Relaxed structures: In3AlN2P2

The amount of Hg in In3AlN2P2 was varied, by putting it in place of one In atom (site 2 of 2) in cells of 32 and 16 atoms. In each cell the atoms and the lattice relaxed.

In3AlN2P2 (Cmm2), relaxed in PBE (Quantum ESPRESSO):
{"group": "Cmm2", "cell": {"a": 7.469, "b": 7.691, "c": 5.334}, "sites": [["Al", "2a", 0, 0, 0.9391], ["In", "2b", 0, 0.5, 0.9751], ["In", "4c", 0.25, 0.25, 0.5453], ["N", "4d", 0.2297, 0, 0.7656], ["P", "4e", 0, 0.2314, 0.232]]}

Hg substituting for In (site 2 of 2) in In3AlN2P2 (Cmm2), 8.33% Hg, relaxed in PBE (Quantum ESPRESSO):
32
Lattice="0.0163 7.3065 -5.4364 0.0163 7.3065 5.4364 7.7132 0.0166 -5.4364" pbc="T T T"
In 5.797 5.492 -7.904
In 5.792 9.138 -7.904
N 7.718 5.633 -6.722
N 7.599 8.996 -6.648
Al 7.703 7.315 -5.754
In 7.72 3.657 -5.565
In 3.874 7.328 -5.565
In 7.72 10.949 -5.566
P 5.658 3.676 -4.173
P 1.792 7.35 -4.221
P 5.936 7.308 -4.173
P 5.644 10.98 -4.195
P 5.983 14.617 -4.195
In 1.932 1.831 -2.47
In 1.932 5.532 -2.455
In 5.818 9.154 -2.468
In 1.965 12.743 -2.455
In 5.797 5.492 -2.446
Hg 1.949 9.137 -2.409
N 3.848 1.979 -1.301
N 3.86 5.365 -1.29
N 3.892 12.658 -1.285
N 4.012 9.295 -1.212
Al 3.856 3.67 -0.347
Al 3.907 10.976 -0.317
In 3.89 7.343 -0.13
P 2.089 3.618 1.216
P 1.805 7.286 1.238
P 2.092 10.989 1.238
N 0.021 5.603 4.147
N 0.033 8.989 4.135
Al 0.025 7.298 5.089

Hg substituting for In (site 2 of 2) in In3AlN2P2 (Cmm2), 16.7% Hg, relaxed in PBE (Quantum ESPRESSO):
16
Lattice="-0.0282 -7.1524 0 -3.8631 3.5619 -5.5196 3.8913 3.5905 -5.5196" pbc="T T T"
In -1.946 -1.795 -8.027
In 1.932 -1.781 -8.031
In -1.932 1.781 -7.999
Hg 1.946 1.795 -7.908
N -0.007 -1.675 -6.857
N -0.117 1.641 -6.767
Al -0.021 -0.019 -5.857
In -0.002 3.554 -5.651
P 2.067 -3.558 -4.295
P -2.102 -3.517 -4.266
P -1.789 -0.074 -4.266
P 1.796 -0.004 -4.295
N -0.021 -5.478 -1.338
N 0.117 -1.641 -1.248
Al 0.021 0.019 -0.338
In 0.002 -3.554 -0.131
